Pb2P2S7 (C2)

This crystal was built from Hg2P2S7 (C2) by replacing Hg by Pb.

How was it computed?
VASP relaxed the cell in PBEsol, with PBE PAW potentials (P, S, Pb_d), a 450 eV cutoff, Gaussian smearing of 0.02 eV. That geometry also served for the hybrid HSE06@PBE (GPAW) and GLLB-SC (GPAW).

Computing times, on virtual CPUs of a shared server
Method | k-points | One run
PBEsol (VASP) | 5×5×3 | not given
GLLB-SC (GPAW) | 5×5×3 | 2.5 min on 2 CPUs
HSE06@PBE (GPAW) | 3×3×2 | 2.6 min on 2 CPUs
One run is the wall time to compute the 11-atom cell from scratch, at fixed geometry with those k-points, plus any analysis of its bands, orbitals and charges, which differs between methods.

The HSE06@PBE k-mesh misses a band edge, which was reached by a step of 0.19 eV along the PBEsol bands. Spin-orbit coupling is left out of the properties listed below, though the crystal holds Pb. The formation energy's elemental references include orthorhombic P and the S8 molecule.

What does the calculation predict?
Property | Method and value
Band gap (eV) | PBEsol gives 1.60, HSE06@PBE gives 2.40, GLLB-SC gives 3.06
Formation energy (eV/atom) | PBEsol gives −0.372
Volume per atom (Å³) | PBEsol gives 23.87
Harmonic-mean hole mass (m_e) | PBEsol gives 1.12

In PBEsol the gap is indirect; the valence edge is mainly S p; the conduction edge is mainly Pb p and S p. The machine-learned potential PET-OMat-S has no result, as it relaxes the crystal to another structure.

Where are the atoms?
The crystal is monoclinic (C2). Its primitive cell in extended XYZ format, in Å:
11
Lattice="5.8869 -3.063 0.0266 5.8869 3.063 0.0266 -2.2151 0 7.2712" pbc="T T T"
P 9.856 0.092 2.106
P -0.297 0.092 5.218
S 4.587 1.46 5.568
S 4.972 1.46 1.757
S 7.885 -0.247 2.553
S 1.674 -0.247 4.772
S 4.779 -1.76 3.662
S 4.098 -1.604 0.589
S 5.46 -1.604 6.735
Pb 7.862 -0.39 5.55
Pb 1.696 -0.39 1.774

P has 4 S at 2.00 to 2.15 Å; Pb has 5 S at 2.88 to 3.03 Å.